Relaxed structures: CePdAl3

One point defect at a time was put into CePdAl3: Al-on-Ce antisite; Ce interstitial. The perfect cell has 25 atoms. Its lattice was held, and the atoms relaxed.

CePdAl3 (I4mm), relaxed in PBEsol:
{"group": "I4mm", "cell": {"a": 4.25, "c": 10.618}, "sites": [["Al", "2a", 0, 0, 0.5869], ["Al", "4b", 0, 0.5, 0.2432], ["Ce", "2a", 0, 0, 0.0035], ["Pd", "2a", 0, 0, 0.3606]]}

A neutral Al-on-Ce antisite in CePdAl3 (I4mm), 25-atom cell, spin-polarized, relaxed in PBEsol:
{"group": "I4", "cell": {"a": 9.504, "c": 10.618}, "sites": [["Al", "2a", 0, 0, 0.0916], ["Al", "2a", 0, 0, 0.4033], ["Al", "4b", 0, 0.5, 0.2542], ["Al", "8c", 0.0879, 0.7211, 0.9103], ["Al", "8c", 0.1036, 0.2034, 0.7394], ["Al", "8c", 0.1114, 0.2118, 0.2677], ["Ce", "8c", 0.0955, 0.6997, 0.4917], ["Pd", "2a", 0, 0, 0.6267], ["Pd", "8c", 0.0872, 0.7137, 0.1367]]}

A neutral Ce interstitial in CePdAl3 (I4mm), 25-atom cell, spin-polarized, relaxed in PBEsol:
26
Lattice="-6.3752 -2.1251 -5.3092 -6.3752 -2.1251 5.3092 -2.1251 6.3752 5.3092" pbc="T T T"
Al -8.6 -2.195 -2.884
Al -6.591 0.111 -2.609
Pd -6.513 -2.034 -1.489
Ce -8.94 -1.156 -0.052
Ce -8.06 1.156 -0.052
Ce -4.264 0.083 0.017
Al -6.302 -2.063 0.899
Al -10.982 -2.464 1.153
Al -6.018 2.464 1.153
Al -10.536 -0.111 2.417
Al -6.465 0.111 2.417
Al -8.535 -2.232 2.671
Al -4.034 2.014 2.7
Al -8.466 2.232 2.671
Al -6.375 4.25 2.965
Pd -8.5 0 3.736
Pd -4.506 -0.194 3.844
Pd -12.494 0.194 3.844
Pd -4.112 4.159 3.82
Ce -6.361 2.042 5.326
Ce -10.544 2.212 5.327
Ce -2.206 6.288 5.327
Al -8.5 0 6.148
Al -4.323 4.188 6.208
Al -8.401 2.195 7.734
Al -6.375 4.25 7.754
